Relaxed structures: NbWMo2

In NbWMo2, every W atom was replaced by Ti or Ta. Each began in the structure of NbWMo2, and the atoms and the lattice relaxed within its symmetry.

NbWMo2 (Cmmm), relaxed in PBE (VASP):
{"group": "Cmmm", "cell": {"a": 3.196, "b": 4.528, "c": 9.053}, "sites": [["Mo", "4k", 0, 0, 0.2569], ["Nb", "2b", 0, 0.5, 0], ["W", "2c", 0, 0.5, 0.5]]}

NbWMo2 (Cmmm), relaxed in r2SCAN (our DFT code):
{"group": "Cmmm", "cell": {"a": 3.185, "b": 4.515, "c": 9.019}, "sites": [["Mo", "4k", 0, 0, 0.2564], ["Nb", "2b", 0, 0.5, 0], ["W", "2c", 0, 0.5, 0.5]]}

NbTiMo2 (Cmmm), relaxed in PBE (VASP):
{"group": "Cmmm", "cell": {"a": 3.219, "b": 4.602, "c": 8.876}, "sites": [["Mo", "4k", 0, 0, 0.2555], ["Nb", "2b", 0, 0.5, 0], ["Ti", "2c", 0, 0.5, 0.5]]}

NbTiMo2 (Cmmm), relaxed in r2SCAN (our DFT code):
{"group": "Cmmm", "cell": {"a": 3.212, "b": 4.596, "c": 8.802}, "sites": [["Mo", "4k", 0, 0, 0.2548], ["Nb", "2b", 0, 0.5, 0], ["Ti", "2c", 0, 0.5, 0.5]]}

NbTaMo2 (Cmmm), relaxed in PBE (VASP):
{"group": "Cmmm", "cell": {"a": 3.233, "b": 4.641, "c": 9.012}, "sites": [["Mo", "4k", 0, 0, 0.2511], ["Nb", "2b", 0, 0.5, 0], ["Ta", "2c", 0, 0.5, 0.5]]}

NbTaMo2 (Cmmm), relaxed in r2SCAN (our DFT code):
{"group": "Cmmm", "cell": {"a": 3.217, "b": 4.635, "c": 8.942}, "sites": [["Mo", "4k", 0, 0, 0.2508], ["Nb", "2b", 0, 0.5, 0], ["Ta", "2c", 0, 0.5, 0.5]]}

NbTiMo2 (Cmmm), held on the lattice of NbWMo2, relaxed in PBE (VASP):
{"group": "Cmmm", "cell": {"a": 3.196, "b": 4.528, "c": 9.053}, "sites": [["Mo", "4k", 0, 0, 0.2558], ["Nb", "2b", 0, 0.5, 0], ["Ti", "2c", 0, 0.5, 0.5]]}

NbTiMo2 (Cmmm), held on the lattice of NbWMo2, relaxed in r2SCAN (our DFT code):
{"group": "Cmmm", "cell": {"a": 3.185, "b": 4.515, "c": 9.019}, "sites": [["Mo", "4k", 0, 0, 0.2553], ["Nb", "2b", 0, 0.5, 0], ["Ti", "2c", 0, 0.5, 0.5]]}
